Relaxed structures: Y6Si2PTe3

One point defect at a time was put into Y6Si2PTe3: Si vacancy; C interstitial. The perfect cell has 36 atoms. Its lattice was held, and the atoms relaxed.

A neutral Si vacancy in Y6Si2PTe3 (C2/m), 36-atom cell, relaxed in r2SCAN:
35
Lattice="-2.2167 -4.2011 8.2809 -7.0956 -2.1006 -8.2914 9.3123 -6.3017 0.0106" pbc="T T T"
Te -1.239 -6.304 -6.913
Si -4.73 -4.194 -5.531
Y -1.991 -4.277 -4.732
Te 1.097 -8.403 -4.149
Te 1.078 -4.181 -4.125
Y 4.108 -8.406 -3.652
Y -5.12 -6.303 -3.61
Si -2.354 -6.287 -2.746
Y 0.36 -10.502 -1.899
Y 0.366 -6.302 -1.9
Y 0.445 -2.096 -1.844
Te 3.49 -6.321 -1.381
Te -5.825 -4.185 -1.388
Y -2.722 -8.401 -0.835
Y 6.596 -6.231 -0.793
Y -2.716 -4.277 -0.798
P 0.003 -8.403 0.002
P -0.005 -4.194 -0.009
P -0.005 -0.008 -0.008
Y 2.723 -8.394 0.842
Y -6.581 -6.298 0.839
Y 2.734 -4.215 0.846
Te 5.86 -8.402 1.347
Te -3.46 -6.298 1.4
Y -0.365 -10.494 1.896
Y -0.348 -6.311 1.905
Y -0.361 -2.104 1.894
Si 2.363 -10.509 2.761
Si 2.352 -6.302 2.75
Y -4.212 -4.118 3.543
Y 5.108 -6.303 3.601
Te -1.138 -4.219 4.151
Y 1.971 -8.402 4.683
Si 4.74 -8.416 5.539
Te 1.244 -6.302 6.92

A neutral Si vacancy in Y6Si2PTe3 (C2/m), 36-atom cell, relaxed in PBEsol:
35
Lattice="-2.1853 -4.1366 8.1622 -6.9901 -2.0683 -8.1713 9.1755 -6.205 0.009" pbc="T T T"
Te -1.228 -6.206 -6.812
Si -4.659 -4.131 -5.451
Y -1.949 -4.194 -4.666
Te 1.087 -8.274 -4.087
Te 1.068 -4.119 -4.069
Y 4.053 -8.276 -3.583
Y -5.058 -6.206 -3.547
Si -2.32 -6.193 -2.712
Y 0.368 -10.341 -1.87
Y 0.375 -6.205 -1.873
Y 0.44 -2.064 -1.822
Te 3.442 -6.221 -1.36
Te -5.737 -4.124 -1.365
Y -2.687 -8.271 -0.808
Y 6.496 -6.148 -0.774
Y -2.677 -4.197 -0.786
P 0.002 -8.274 0.001
P -0.004 -4.13 -0.007
P -0.005 -0.006 -0.005
Y 2.685 -8.265 0.813
Y -6.48 -6.2 0.814
Y 2.699 -4.151 0.817
Te 5.764 -8.279 1.338
Te -3.415 -6.197 1.37
Y -0.377 -10.33 1.869
Y -0.358 -6.214 1.877
Y -0.372 -2.072 1.867
Si 2.327 -10.346 2.722
Si 2.321 -6.206 2.713
Y 5.051 -6.208 3.536
Y -4.14 -4.075 3.498
Te -1.117 -4.152 4.089
Y 1.927 -8.274 4.628
Si 4.666 -8.285 5.457
Te 1.229 -6.204 6.818

A neutral C interstitial in Y6Si2PTe3 (C2/m), 36-atom cell, relaxed in r2SCAN:
37
Lattice="-2.2167 -4.2011 8.2809 -7.0956 -2.1006 -8.2914 9.3123 -6.3017 0.0106" pbc="T T T"
Te -1.239 -6.332 -6.961
Si -4.726 -4.22 -5.621
Y -1.954 -4.222 -4.759
Te 1.123 -8.465 -4.139
Y -5.073 -6.337 -3.694
Y 4.218 -8.451 -3.647
Si -2.326 -6.323 -2.822
Si -2.33 -2.131 -2.807
Y 0.376 -6.324 -1.958
Y 0.371 -2.136 -1.955
Y 0.476 -10.52 -1.704
Te -5.72 -4.246 -1.547
Te 3.468 -6.324 -1.435
Y -2.732 -8.409 -0.879
Y 6.575 -6.343 -0.87
Y -2.715 -4.228 -0.909
P -0.08 -8.285 -0.045
P 0.019 -4.228 -0.041
P -0.083 -0.164 -0.05
Y 2.723 -8.483 0.765
Y -6.602 -6.26 0.754
Y 2.763 -4.228 0.786
C 1.781 -10.516 1.096
Te 5.866 -8.444 1.335
Te -3.448 -6.3 1.322
Y -0.314 -10.541 1.88
Y -0.356 -6.293 1.886
Y -0.356 -2.148 1.878
Si 2.376 -6.34 2.691
Si 2.432 -10.509 2.832
Y 5.154 -6.342 3.564
Y -4.106 -4.211 3.583
Te -1.079 -8.423 4.095
Te -1.071 -4.194 4.162
Y 2.03 -8.389 4.682
Si 4.822 -8.426 5.546
Te 1.251 -6.31 6.856

A neutral C interstitial in Y6Si2PTe3 (C2/m), 36-atom cell, relaxed in PBEsol:
37
Lattice="-2.1853 -4.1366 8.1622 -6.9901 -2.0683 -8.1713 9.1755 -6.205 0.009" pbc="T T T"
Te -1.244 -6.24 -6.865
Si -4.635 -4.156 -5.54
Y -1.891 -4.16 -4.697
Te 1.106 -8.367 -4.028
Y 4.146 -8.305 -3.618
Y -5.005 -6.242 -3.632
Si -2.288 -6.229 -2.778
Si -2.305 -2.088 -2.785
Y 0.382 -6.233 -1.905
Y 0.376 -2.099 -1.908
Y 0.563 -10.361 -1.499
Te -5.575 -4.169 -1.528
Te 3.432 -6.214 -1.445
Y 6.481 -6.244 -0.852
Y -2.657 -4.159 -0.872
Y -2.685 -8.286 -0.847
P -0.092 -8.132 0.02
P 0.02 -4.162 -0.026
P -0.094 -0.19 0.002
Y 2.699 -8.294 0.701
Y -6.491 -6.22 0.694
Y 2.719 -4.161 0.746
C 1.642 -10.349 0.895
Te 5.77 -8.307 1.312
Te -3.409 -6.207 1.303
Y -0.406 -10.396 1.9
Y -0.373 -6.174 1.894
Y -0.368 -2.132 1.878
Si 2.337 -10.348 2.63
Si 2.36 -6.239 2.646
Y 5.106 -6.244 3.508
Y -4.04 -4.145 3.502
Te -1.055 -8.293 4.068
Te -1.067 -4.102 4.152
Y 2.016 -8.27 4.594
Si 4.768 -8.302 5.461
Te 1.246 -6.233 6.732
